Relaxed structures: Co2Pd

In Co2Pd, the spins of the Co atoms were started parallel, alternating in sign from one plane of Co to the next, or absent. The atoms, the lattice and the sizes of the moments relaxed in each state.

Co2Pd (Cmcm), spins ferromagnetic, relaxed in PBEsol (GPAW):
{"group": "Cmcm", "cell": {"a": 2.59, "b": 13.479, "c": 4.148}, "sites": [["Co", "4c", 0, 0.0484, 0.75], ["Co", "4c", 0, 0.3975, 0.75], ["Pd", "4c", 0, 0.286, 0.25]]}

Co2Pd (Cmcm), spins ferromagnetic, relaxed in PBE (VASP):
{"group": "Cmcm", "cell": {"a": 2.625, "b": 13.694, "c": 4.195}, "sites": [["Co", "4c", 0, 0.0479, 0.75], ["Co", "4c", 0, 0.3983, 0.75], ["Pd", "4c", 0, 0.2866, 0.25]]}

Co2Pd (Cmcm), no spin, relaxed in PBEsol (GPAW) (doubtful):
{"group": "Cmcm", "cell": {"a": 2.555, "b": 13.572, "c": 4.069}, "sites": [["Co", "4c", 0, 0.048, 0.75], ["Co", "4c", 0, 0.4018, 0.75], ["Pd", "4c", 0, 0.29, 0.25]]}

Co2Pd (Cmcm), no spin, relaxed in PBE (VASP):
{"group": "Cmcm", "cell": {"a": 2.585, "b": 13.963, "c": 4.071}, "sites": [["Co", "4c", 0, 0.0476, 0.75], ["Co", "4c", 0, 0.4043, 0.75], ["Pd", "4c", 0, 0.2923, 0.25]]}
